Sr4ScNbS8 (C2/m)

Sr4ScNbS8 was derived from Sr4BiNbO8 (C2/m; itself made from Sr2TiO4 by substitution) by replacing Bi by Sc, then replacing O by S.

How was it computed?
The geometry is from PBE (VASP, 520 eV cutoff) under symmetry constraints. Values from the machine-learned potential MACE-MPA-0 follow a separate relaxation.

Computing times, on virtual CPUs of a shared server
Method | k-points | One run
PBE (VASP) | 5×5×3 | 4.4 min on 4 CPUs
MACE-MPA-0 | n/a | under 1 s on 1 CPU
One run is the wall time to compute the 14-atom cell from scratch, at fixed geometry with those k-points, plus any analysis of its bands, orbitals and charges, which differs between methods.

A machine-learned potential finds that this structure, once disturbed, distorts and gains at least 40 meV per atom. The formation energy's elemental references include the S8 molecule.

Where are the atoms?
data_Sr4ScNbS8
_symmetry_space_group_name_H-M 'C2/m'
_symmetry_Int_Tables_number 12
_cell_length_a 15.845
_cell_length_b 4.869
_cell_length_c 9.722
_cell_angle_alpha 90
_cell_angle_beta 107.68
_cell_angle_gamma 90
loop_
_atom_site_label
_atom_site_fract_x
_atom_site_fract_y
_atom_site_fract_z
S1 0.1604 0 0.5369
S2 0.1723 0 0.1131
S3 0.0252 0 0.7576
S4 0 0.5 0
S5 0 0.5 0.5
Sr1 0.6437 0 0.3164
Sr2 0.3587 0 0.1523
Nb1 0 0 0.5
Sc1 0 0 0

Sc has 6 S at 2.43 to 2.62 Å; Nb has 6 S at 2.41 to 2.46 Å.

What is known of its stability?
At 0 K, MACE-MPA-0 finds it unstable, with imaginary vibration at the zone centre (down to 92i cm⁻¹).

What does the calculation predict?
Property | Method and value
Band gap (eV) | PBE gives 0.27
Formation energy (eV/atom) | PBE gives −1.696, MACE-MPA-0 gives −1.701
Volume per atom (Å³) | PBE gives 25.52, MACE-MPA-0 gives 25.76
Bulk modulus (GPa) | MACE-MPA-0 gives 55

The PBE gap is so narrow that the bands may be crossed or inverted.